Relaxed structures: BaSrZr2O6

Biaxial strain was applied to BaSrZr2O6 in the (001) plane. Positive strain is tensile. Indices refer to the conventional cell of the ordered crystal (Amm2). On the cubic axes of the simpler crystal in which Sr and Ba aren't told apart, (001) is of the type {110}. The atoms and the rest of the lattice relaxed, so that the only stress is the imposed one.

BaSrZr2O6 (Amm2), -0.5% biaxial strain in the (001) plane, relaxed in PBEsol (VASP):
{"group": "Amm2", "cell": {"a": 8.276, "b": 5.854, "c": 5.921}, "sites": [["Ba", "2b", 0.5, 0, 0.0009], ["O", "2a", 0, 0, 0.4791], ["O", "2b", 0.5, 0, 0.4909], ["O", "8f", 0.2437, 0.2466, 0.2409], ["Sr", "2a", 0, 0, 0.0248], ["Zr", "4c", 0.247, 0, 0.5002]]}

BaSrZr2O6 (Amm2), +0.5% biaxial strain in the (001) plane, relaxed in PBEsol (VASP):
{"group": "Amm2", "cell": {"a": 8.359, "b": 5.913, "c": 5.876}, "sites": [["Ba", "2b", 0.5, 0, 0], ["O", "2a", 0, 0, 0.483], ["O", "2b", 0.5, 0, 0.4933], ["O", "8f", 0.2436, 0.2466, 0.241], ["Sr", "2a", 0, 0, 0.0207], ["Zr", "4c", 0.2468, 0, 0.4994]]}

BaSrZr2O6 (Amm2), +1% biaxial strain in the (001) plane, other dimensions held, relaxed in PBEsol (VASP):
{"group": "Amm2", "cell": {"a": 8.401, "b": 5.942, "c": 5.898}, "sites": [["Ba", "2b", 0.5, 0, 0.0009], ["O", "2a", 0, 0, 0.4819], ["O", "2b", 0.5, 0, 0.4932], ["O", "8f", 0.2439, 0.246, 0.2399], ["Sr", "2a", 0, 0, 0.0248], ["Zr", "4c", 0.2468, 0, 0.4998]]}
